La2Y3ScSe9 (P3m1)

La2Y3ScSe9 was modelled from La2Y3ScO9 (P3m1; itself made from Y2O3 by substitution) by replacing O by Se.

We optimised the atoms and lattice with plane-wave HSE06 in VASP, keeping the symmetry. For comparison we relaxed it with r2SCAN (VASP) and the machine-learned potential SevenNet-0+D3(BJ).

Computing times, on virtual CPUs of a shared AMD EPYC server
Method | k-points | One run
HSE06 (VASP) | 4×4×1 | 19 min on 16 CPUs
r2SCAN (VASP) | 6×6×1 | 4.9 min on 6 CPUs
MS1 (VASP) | 6×6×1 | 11 min on 2 CPUs
M06-HF (VASP) | 4×4×1 | 30 min on 16 CPUs
SevenNet-0+D3(BJ) | n/a | under 1 s on 1 CPU
One run is the wall time to compute the 15-atom cell from scratch, at fixed geometry with those k-points, plus any analysis of its bands, orbitals and charges, which differs between methods. Semilocal runs correct the energies, forces and stresses of HSE06 (VASP) for a coarse k-mesh, and a single run's time leaves them out.

A machine-learned potential finds that this structure, once disturbed, distorts and gains at least 23 meV per atom. The HSE06 k-mesh is coarse, which can put its gap about 0.05 eV off.

The crystal is trigonal (P3m1). Its primitive cell in fractional coordinates:
a, b, c = 4.575, 4.575, 22.549 Å; α, β, γ = 90°, 90°, 120°
Se 0.6667 0.3333 0.1137
Se 0.3333 0.6667 0.2068
Se 0 0 0.011
Se 0.6667 0.3333 0.4554
Se 0.3333 0.6667 0.5498
Se 0 0 0.3232
Se 0.6667 0.3333 0.7857
Se 0.3333 0.6667 0.8801
Se 0 0 0.6676
Sc 0.3333 0.6667 0.0852
Y 0.6667 0.3333 0.2456
Y 0.6667 0.3333 0.5905
Y 0.3333 0.6667 0.7477
La 0.3333 0.6667 0.4085
La 0.6667 0.3333 0.9293

Method | Band gap (eV) | Formation energy (eV/atom) | Volume per atom (Å³) | Bulk modulus (GPa)
HSE06 | 1.84 | −2.012 | 27.24 | n/a
r2SCAN | 1.33 | −2.048 | 27.48 | n/a
SevenNet-0+D3(BJ) | n/a | −1.838 | 26.12 | 53

In HSE06 the gap is indirect; the valence edge is mainly Se p. M06-HF typically makes a semiconductor's gap 4.5 eV too wide. The hybrid M06-HF in the program VASP disagrees on the band gap, giving 6.33 eV.

At 0 K, SevenNet-0+D3(BJ) finds no imaginary vibration in a supercell of 60 atoms.